Computed properties of GaAl2BN4 (P1)

GaAl2BN4 was modelled from GaAl2BN4 (Pm; itself made from BN by substitution) by rearranging the Al and Ga atoms into a pattern of space group P1.

VASP relaxed the cell in PBE, with PBE PAW potentials (B, N, Al, Ga_d), a 520 eV cutoff, Gaussian smearing of 0.02 eV. That geometry also served for the hybrid HSE06@PBE (GPAW). A copy was also relaxed with the machine-learned potential PET-MAD-S 1.6.

Computing times, on virtual CPUs of a shared server
Method | k-points | One run
PBE (VASP) | 5×5×5 | not given
mBJ (VASP) | 5×5×5 | not given
HSE06@PBE (GPAW) | 3×3×3 | 5.9 min on 4 CPUs
PET-MAD-S 1.6 | n/a | under 1 s on 1 CPU
One run is the wall time to compute the 16-atom cell from scratch, at fixed geometry with those k-points, plus any analysis of its bands, orbitals and charges, which differs between methods.

The crystal is triclinic (P1). Its primitive cell in extended XYZ format, in Å:
16
Lattice="-4.2281 2.9807 0.0076 4.4475 3.294 -0.0017 -0.1055 -3.1436 -5.9704" pbc="T T T"
B 0.361 3.485 -2.976
B 0.231 0.334 -2.948
N -1.11 1.63 -5.943
N -1.096 1.562 -0.027
N 1.16 3.199 -1.681
N 1.015 0.067 -1.623
N -0.955 1.112 -2.973
N 3.405 1.275 -2.913
N 1.095 3.236 -4.32
N 1.008 0.012 -4.246
Al 4.288 0.16 -5.969
Al -2.107 1.467 -1.581
Al 2.229 1.612 -1.551
Al -2.098 1.449 -4.373
Ga -0.03 0.004 -5.959
Ga 2.242 1.621 -4.365

Property | Method and value
Band gap (eV) | PBE gives 2.11, HSE06@PBE gives 3.27
Formation energy (eV/atom) | PBE gives −0.947, PET-MAD-S 1.6 gives −1.151
Volume per atom (Å³) | PBE gives 10.14, PET-MAD-S 1.6 gives 9.92
Bulk modulus (GPa) | PET-MAD-S 1.6 gives 198
Harmonic-mean electron mass (m_e) | PBE gives 0.446

In PBE the gap is nearly direct in this ordered cell; the valence edge is mainly N p.

At 0 K, PET-MAD-S 1.6 finds no imaginary vibration in a supercell of 32 atoms.